Relaxed structures: Hf2TiS6

In a sheet of Hf2TiS6, every Ti atom was replaced by V, Zr or Sn. Each began in the structure of Hf2TiS6, and the atoms and the in-plane lattice relaxed within its symmetry.

A sheet of Hf2VS6, spin-polarized, relaxed in PBEsol (GPAW):
9
Lattice="9.1901 0.0023 0 -0.6578 3.412 0 0 0 15.9441" pbc="T T F"
S 3.951 0.762 6.479
S 6.671 3.055 6.522
S 0.524 1.87 6.566
Hf 2.563 2.264 7.949
V 0 0 7.972
Hf 5.969 1.151 7.995
S 1.861 0.359 9.422
S 8.008 1.544 9.378
S 4.581 2.653 9.465

A sheet of Hf2SnS6, held on the lattice of Hf2TiS6, relaxed in PBEsol (GPAW):
9
Lattice="9.3226 0.0001 0 -0.6681 3.4654 0 0 0 15.9501" pbc="T T F"
S 6.643 3.078 6.356
S 3.87 0.746 6.547
S 0.72 1.936 6.531
Hf 5.965 1.15 7.793
Sn 0 0 7.975
Hf 2.689 2.316 8.157
S 7.934 1.53 9.419
S 4.785 2.72 9.403
S 2.011 0.388 9.594
